Relaxed structures: V2Sn2S3Se5

One point defect at a time was put into a sheet of V2Sn2S3Se5: S vacancy (site 1 of 3); S vacancy (site 2 of 3); Se vacancy (site 1 of 5). The perfect cell has 36 atoms. Its lattice was held, and the atoms relaxed.

A sheet of V2Sn2S3Se5, relaxed in r2SCAN:
36
Lattice="10.7528 0 0 0 12.5191 0 0 0 16.3589" pbc="T T F"
Se 1.792 11.427 6.519
Se 5.376 11.427 6.519
Se 8.961 11.427 6.519
Se 0 2.414 6.663
Se 3.584 2.414 6.663
Se 7.169 2.414 6.663
Se 0 8.006 6.7
Se 3.584 8.006 6.7
Se 7.169 8.006 6.7
S 1.792 5.21 6.794
S 5.376 5.21 6.794
S 8.961 5.21 6.794
Sn 0 0.146 8.072
Sn 3.584 0.146 8.072
Sn 7.169 0.146 8.072
V 0 5.881 8.143
V 3.584 5.881 8.143
V 7.169 5.881 8.143
Sn 1.792 9.305 8.239
Sn 5.376 9.305 8.239
Sn 8.961 9.305 8.239
V 1.792 3.453 8.271
V 5.376 3.453 8.271
V 8.961 3.453 8.271
S 1.792 1.349 9.46
S 5.376 1.349 9.46
S 8.961 1.349 9.46
S 0 4.123 9.613
S 3.584 4.123 9.613
S 7.169 4.123 9.613
Se 1.792 7.015 9.66
Se 5.376 7.015 9.66
Se 8.961 7.015 9.66
Se 0 10.525 9.793
Se 3.584 10.525 9.793
Se 7.169 10.525 9.793

A sheet of V2Sn2S3Se5, relaxed in PBEsol:
36
Lattice="10.2642 0 0 0 12.4388 0 0 0 16.3589" pbc="T T F"
Se 1.711 11.328 6.494
Se 5.132 11.328 6.494
Se 8.553 11.328 6.494
Se 0 7.869 6.624
Se 3.421 7.869 6.624
Se 6.843 7.869 6.624
Se 0 2.395 6.679
Se 3.421 2.395 6.679
Se 6.843 2.395 6.679
S 1.711 5.133 6.724
S 5.132 5.133 6.724
S 8.553 5.133 6.724
Sn 0 0.178 8.149
Sn 3.421 0.178 8.149
Sn 6.843 0.178 8.149
V 0 5.822 8.128
V 3.421 5.822 8.128
V 6.843 5.822 8.128
Sn 1.711 9.221 8.178
Sn 5.132 9.221 8.178
Sn 8.553 9.221 8.178
V 1.711 3.457 8.278
V 5.132 3.457 8.278
V 8.553 3.457 8.278
S 1.711 1.414 9.548
S 5.132 1.414 9.548
S 8.553 1.414 9.548
Se 1.711 6.974 9.631
Se 5.132 6.974 9.631
Se 8.553 6.974 9.631
S 0 4.142 9.671
S 3.421 4.142 9.671
S 6.843 4.142 9.671
Se 0 10.482 9.822
Se 3.421 10.482 9.822
Se 6.843 10.482 9.822

A neutral S vacancy (site 1 of 3) in a sheet of V2Sn2S3Se5, 36-atom cell, spin-polarized, relaxed in r2SCAN:
35
Lattice="10.7528 0 0 0 12.5191 0 0 0 16.3589" pbc="T T F"
Se 0 8.263 6.447
Se 3.708 2.252 6.479
Se 7.045 2.252 6.479
Se 5.376 11.392 6.633
Se 1.808 11.497 6.601
Se 8.945 11.497 6.601
S 5.376 5.221 6.682
Se 3.595 8.097 6.727
Se 7.157 8.097 6.727
Se 0 2.484 6.836
S 1.769 5.203 6.945
S 8.984 5.203 6.945
V 2.208 3.224 7.931
V 8.545 3.224 7.931
V 0 6.413 7.871
V 5.376 3.391 8.149
Sn 3.6 0.042 8.241
Sn 7.153 0.042 8.241
Sn 0 0.194 8.159
V 3.715 5.936 8.183
V 7.038 5.936 8.183
Sn 1.827 9.306 8.27
Sn 5.376 9.251 8.332
Sn 8.926 9.306 8.27
S 5.376 1.297 9.498
S 1.832 1.395 9.489
S 8.921 1.395 9.489
S 3.618 4.07 9.564
S 7.135 4.07 9.564
Se 1.721 6.998 9.621
Se 9.032 6.998 9.621
Se 5.376 7.014 9.78
Se 0 10.498 9.794
Se 3.572 10.471 9.92
Se 7.18 10.471 9.92

A neutral S vacancy (site 1 of 3) in a sheet of V2Sn2S3Se5, 36-atom cell, spin-polarized, relaxed in PBEsol:
35
Lattice="10.2642 0 0 0 12.4388 0 0 0 16.3589" pbc="T T F"
Se 3.563 2.236 6.445
Se 6.701 2.236 6.445
Se 0 8.109 6.447
S 5.132 5.202 6.55
Se 5.132 11.275 6.65
Se 1.709 11.421 6.636
Se 8.555 11.421 6.636
Se 3.429 7.962 6.731
Se 6.835 7.962 6.731
S 1.656 5.107 6.819
S 8.608 5.107 6.819
Se 0 2.456 6.86
V 2.171 3.233 7.939
V 8.093 3.233 7.939
V 0 6.337 7.867
V 5.132 3.446 8.065
V 3.519 5.795 8.058
V 6.746 5.795 8.058
Sn 3.431 0.076 8.296
Sn 6.833 0.076 8.296
Sn 0 0.236 8.277
Sn 1.771 9.261 8.315
Sn 8.493 9.261 8.315
Sn 5.132 9.193 8.391
S 5.132 1.448 9.475
S 1.768 1.54 9.568
S 8.496 1.54 9.568
S 3.51 4.096 9.572
S 6.754 4.096 9.572
Se 1.666 6.864 9.586
Se 8.599 6.864 9.586
Se 5.132 6.874 9.684
Se 0 10.408 9.884
Se 3.408 10.47 10.024
Se 6.856 10.47 10.024

A neutral S vacancy (site 2 of 3) in a sheet of V2Sn2S3Se5, 36-atom cell, spin-polarized, relaxed in r2SCAN:
35
Lattice="10.7528 0 0 0 12.5191 0 0 0 16.3589" pbc="T T F"
Se 5.368 11.479 6.405
Se 8.969 11.479 6.405
Se 1.792 11.473 6.522
Se 7.169 2.393 6.56
Se 0.091 2.445 6.724
Se 3.493 2.445 6.724
Se 3.613 7.953 6.683
Se 10.724 7.953 6.683
Se 7.169 8.074 6.686
S 5.408 5.269 6.822
S 8.929 5.269 6.822
Sn 3.633 0.127 8.045
Sn 10.704 0.127 8.045
Sn 7.169 0.173 8.012
Sn 1.792 9.244 8.135
Sn 5.385 9.385 8.092
Sn 8.952 9.385 8.092
V 5.513 3.407 8.206
V 8.824 3.407 8.206
V 7.169 5.955 8.23
V 3.982 6.113 8.443
V 10.355 6.113 8.443
V 1.792 2.931 8.514
S 5.385 1.275 9.454
S 8.952 1.275 9.454
S 0.025 4.142 9.46
S 3.56 4.142 9.46
Se 1.792 6.935 9.487
S 1.792 1.101 9.727
S 7.169 4.134 9.707
Se 3.592 10.456 9.714
Se 10.745 10.456 9.714
Se 7.169 10.559 9.698
Se 5.498 7.159 9.837
Se 8.839 7.159 9.837

A neutral S vacancy (site 2 of 3) in a sheet of V2Sn2S3Se5, 36-atom cell, spin-polarized, relaxed in PBEsol:
35
Lattice="10.2642 0 0 0 12.4388 0 0 0 16.3589" pbc="T T F"
Se 5.122 11.349 6.344
Se 8.563 11.349 6.344
Se 1.711 11.412 6.461
Se 6.843 2.45 6.63
Se 3.47 7.74 6.618
Se 10.215 7.74 6.618
Se 0.068 2.497 6.734
Se 3.353 2.497 6.734
Se 6.843 7.871 6.708
S 5.214 5.177 6.788
S 8.471 5.177 6.788
Sn 3.484 0.123 8.041
Sn 10.202 0.123 8.041
Sn 6.843 0.188 7.994
Sn 1.711 9.165 8.048
Sn 5.139 9.307 8.076
Sn 8.547 9.307 8.076
V 5.224 3.485 8.291
V 8.462 3.485 8.291
V 6.843 5.857 8.28
V 3.864 6.051 8.411
V 9.822 6.051 8.411
V 1.711 2.942 8.499
Se 1.711 6.891 9.443
S 5.134 1.364 9.459
S 8.552 1.364 9.459
S 0.066 4.182 9.541
S 3.356 4.182 9.541
S 1.711 1.164 9.727
Se 0.01 10.389 9.718
Se 3.412 10.389 9.718
Se 6.843 10.537 9.721
S 6.843 4.089 9.778
Se 5.274 7.103 9.859
Se 8.411 7.103 9.859

A neutral Se vacancy (site 1 of 5) in a sheet of V2Sn2S3Se5, 36-atom cell, spin-polarized, relaxed in r2SCAN:
35
Lattice="10.7528 0 0 0 12.5191 0 0 0 16.3589" pbc="T T F"
Se 3.603 2.361 6.541
Se 7.15 2.361 6.541
Se 1.758 11.371 6.548
Se 5.376 11.441 6.502
Se 8.995 11.371 6.548
Se 0 2.38 6.629
S 5.376 5.239 6.714
Se 3.503 8.092 6.676
Se 7.25 8.092 6.676
S 1.726 5.299 6.922
S 9.027 5.299 6.922
Sn 0 0.209 8.069
Sn 3.593 0.161 8.065
Sn 7.16 0.161 8.065
V 1.964 3.346 8.113
V 8.789 3.346 8.113
V 5.376 3.398 8.16
V 3.697 5.948 8.195
V 7.055 5.948 8.195
Sn 5.376 9.305 8.158
Sn 1.93 9.398 8.365
Sn 8.823 9.398 8.365
V 0 5.745 8.464
S 5.376 1.305 9.45
S 1.83 1.272 9.476
S 8.923 1.272 9.476
S 0 3.95 9.609
S 3.626 4.133 9.596
S 7.127 4.133 9.596
Se 1.764 7.087 9.626
Se 8.989 7.087 9.626
Se 5.376 7.104 9.694
Se 0 10.489 9.77
Se 3.655 10.552 9.846
Se 7.097 10.552 9.846

A neutral Se vacancy (site 1 of 5) in a sheet of V2Sn2S3Se5, 36-atom cell, spin-polarized, relaxed in PBEsol:
35
Lattice="10.2642 0 0 0 12.4388 0 0 0 16.3589" pbc="T T F"
Se 1.673 11.313 6.496
Se 5.132 11.318 6.452
Se 8.591 11.313 6.496
Se 0 2.428 6.649
Se 3.445 2.394 6.601
Se 6.819 2.394 6.601
Se 3.296 7.897 6.642
Se 6.968 7.897 6.642
S 5.132 5.2 6.688
S 1.616 5.243 6.838
S 8.648 5.243 6.838
Sn 0 0.246 8.104
Sn 3.437 0.163 8.099
Sn 6.827 0.163 8.099
V 3.457 5.804 8.147
V 6.807 5.804 8.147
Sn 5.132 9.192 8.095
V 1.867 3.382 8.186
V 8.397 3.382 8.186
V 5.132 3.474 8.221
Sn 1.796 9.315 8.289
Sn 8.468 9.315 8.289
V 0 5.688 8.441
S 1.751 1.377 9.53
S 5.132 1.398 9.488
S 8.513 1.377 9.53
Se 1.686 6.998 9.636
Se 5.132 7.001 9.617
Se 8.578 6.998 9.636
S 0 3.932 9.655
S 3.466 4.124 9.674
S 6.798 4.124 9.674
Se 0 10.473 9.808
Se 3.478 10.48 9.833
Se 6.787 10.48 9.833
